Relaxed structures: NbTi2Si2Ge

Biaxial strain was applied to NbTi2Si2Ge in the (001) plane. Positive strain is tensile. Indices refer to the conventional cell of the ordered crystal (P2/m). The atoms and the rest of the lattice relaxed, so that the only stress is the imposed one.

NbTi2Si2Ge (P2/m), unstable to distortion according to a learned potential, relaxed in PBEsol (VASP):
{"group": "P2/m", "cell": {"a": 2.903, "b": 3.72, "c": 8.473, "beta": 96.44}, "sites": [["Ge", "1f", 0, 0.5, 0.5], ["Nb", "1a", 0, 0, 0], ["Si", "2n", 0.3539, 0.5, 0.8369], ["Ti", "2m", 0.3476, 0, 0.3293]]}

NbTi2Si2Ge (P2/m), +1.5% biaxial strain in the (001) plane, relaxed in r2SCAN (VASP):
{"group": "P2/m", "cell": {"a": 2.995, "b": 3.767, "c": 8.44, "beta": 95.75}, "sites": [["Ge", "1f", 0, 0.5, 0.5], ["Nb", "1a", 0, 0, 0], ["Si", "2n", 0.3738, 0.5, 0.8422], ["Ti", "2m", 0.3439, 0, 0.329]]}

NbTi2Si2Ge (P2/m), +1.5% biaxial strain in the (001) plane, relaxed in PBEsol (VASP):
{"group": "P2/m", "cell": {"a": 2.947, "b": 3.776, "c": 8.348, "beta": 96.3}, "sites": [["Ge", "1f", 0, 0.5, 0.5], ["Nb", "1a", 0, 0, 0], ["Si", "2n", 0.3587, 0.5, 0.838], ["Ti", "2m", 0.3465, 0, 0.3294]]}

NbTi2Si2Ge (P2/m), +3% biaxial strain in the (001) plane, relaxed in r2SCAN (VASP):
{"group": "P2/m", "cell": {"a": 3.039, "b": 3.823, "c": 8.338, "beta": 95.53}, "sites": [["Ge", "1f", 0, 0.5, 0.5], ["Nb", "1a", 0, 0, 0], ["Si", "2n", 0.3774, 0.5, 0.8429], ["Ti", "2m", 0.3427, 0, 0.3291]]}

NbTi2Si2Ge (P2/m), +3% biaxial strain in the (001) plane, relaxed in PBEsol (VASP):
{"group": "P2/m", "cell": {"a": 2.99, "b": 3.832, "c": 8.245, "beta": 96.01}, "sites": [["Ge", "1f", 0, 0.5, 0.5], ["Nb", "1a", 0, 0, 0], ["Si", "2n", 0.3642, 0.5, 0.8391], ["Ti", "2m", 0.3449, 0, 0.3295]]}

NbTi2Si2Ge (P2/m), +4.5% biaxial strain in the (001) plane, relaxed in r2SCAN (VASP):
{"group": "P2/m", "cell": {"a": 3.083, "b": 3.878, "c": 8.246, "beta": 95.18}, "sites": [["Ge", "1f", 0, 0.5, 0.5], ["Nb", "1a", 0, 0, 0], ["Si", "2n", 0.3807, 0.5, 0.8433], ["Ti", "2m", 0.3404, 0, 0.3293]]}

NbTi2Si2Ge (P2/m), +4.5% biaxial strain in the (001) plane, relaxed in PBEsol (VASP):
{"group": "P2/m", "cell": {"a": 3.034, "b": 3.887, "c": 8.139, "beta": 95.27}, "sites": [["Ge", "1f", 0, 0.5, 0.5], ["Nb", "1a", 0, 0, 0], ["Si", "2n", 0.3702, 0.5, 0.8398], ["Ti", "2m", 0.3409, 0, 0.3297]]}

NbTi2Si2Ge (P2/m), +4.5% biaxial strain in the (001) plane, other dimensions held, relaxed in r2SCAN (VASP):
{"group": "P2/m", "cell": {"a": 3.083, "b": 3.878, "c": 8.573, "beta": 96.06}, "sites": [["Ge", "1f", 0, 0.5, 0.5], ["Nb", "1a", 0, 0, 0], ["Si", "2n", 0.3843, 0.5, 0.8461], ["Ti", "2m", 0.3451, 0, 0.3276]]}

NbTi2Si2Ge (P2/m), +4.5% biaxial strain in the (001) plane, other dimensions held, relaxed in PBEsol (VASP):
{"group": "P2/m", "cell": {"a": 3.034, "b": 3.887, "c": 8.478, "beta": 96.73}, "sites": [["Ge", "1f", 0, 0.5, 0.5], ["Nb", "1a", 0, 0, 0], ["Si", "2n", 0.3668, 0.5, 0.8416], ["Ti", "2m", 0.3492, 0, 0.3277]]}
